Relaxed structures: LaYTi2O6

In LaYTi2O6, every Ti atom was replaced by Cr or Ni. Each began in the structure of LaYTi2O6, and the atoms and the lattice relaxed within its symmetry.

LaYCr2O6 (P4/mmm), held on the lattice of LaYTi2O6, spin-polarized, relaxed in PBE (VASP):
{"group": "P4/mmm", "cell": {"a": 3.922, "c": 7.832}, "sites": [["Cr", "2h", 0.5, 0.5, 0.2464], ["La", "1b", 0, 0, 0.5], ["O", "1c", 0.5, 0.5, 0], ["O", "1d", 0.5, 0.5, 0.5], ["O", "4i", 0, 0.5, 0.2408], ["Y", "1a", 0, 0, 0]]}
